Relaxed structures: HfSnCl8

A uniaxial stress strained HfSnCl8 along [100]. Positive strain is tensile. Indices refer to the conventional cell of the ordered crystal (P2). The atoms and the rest of the lattice relaxed, so that the only stress is the imposed one.

HfSnCl8 (P2), -1.5% uniaxial strain along [100], relaxed in PBE+D3(BJ) (GPAW):
{"group": "P2", "cell": {"a": 6.093, "b": 7.401, "c": 6.296, "beta": 107.5}, "sites": [["Cl", "2e", 0.2263, 0.8656, 0.7587], ["Cl", "2e", 0.2397, 0.3929, 0.7294], ["Cl", "2e", 0.2599, 0.6064, 0.2708], ["Cl", "2e", 0.2625, 0.1356, 0.2415], ["Hf", "1b", 0, 0.6669, 0.5], ["Sn", "1d", 0.5, 0.3323, 0.5]]}

HfSnCl8 (P2), -3% uniaxial strain along [100], relaxed in PBE+D3(BJ) (GPAW):
{"group": "P2", "cell": {"a": 6.001, "b": 7.473, "c": 6.253, "beta": 106.08}, "sites": [["Cl", "2e", 0.2248, 0.8647, 0.7576], ["Cl", "2e", 0.2333, 0.3946, 0.7301], ["Cl", "2e", 0.2651, 0.1364, 0.2419], ["Cl", "2e", 0.2655, 0.6047, 0.2692], ["Hf", "1b", 0, 0.6683, 0.5], ["Sn", "1d", 0.5, 0.3309, 0.5]]}

HfSnCl8 (P2), -4.5% uniaxial strain along [100], relaxed in PBE+D3(BJ) (GPAW):
{"group": "P2", "cell": {"a": 5.91, "b": 7.554, "c": 6.206, "beta": 104.38}, "sites": [["Cl", "2e", 0.2219, 0.8636, 0.7565], ["Cl", "2e", 0.2257, 0.3963, 0.7307], ["Cl", "2e", 0.269, 0.1375, 0.2423], ["Cl", "2e", 0.2723, 0.6031, 0.2675], ["Hf", "1b", 0, 0.6695, 0.5], ["Sn", "1d", 0.5, 0.3295, 0.5]]}

HfSnCl8 (P2), -4.5% uniaxial strain along [100], other dimensions held, relaxed in PBE+D3(BJ) (GPAW):
{"group": "P2", "cell": {"a": 5.907, "b": 7.343, "c": 6.293, "beta": 107.51}, "sites": [["Cl", "2e", 0.2373, 0.8702, 0.7584], ["Cl", "2e", 0.238, 0.3926, 0.7313], ["Cl", "2e", 0.2546, 0.131, 0.2402], ["Cl", "2e", 0.26, 0.6064, 0.2672], ["Hf", "1b", 0, 0.6721, 0.5], ["Sn", "1d", 0.5, 0.3274, 0.5]]}
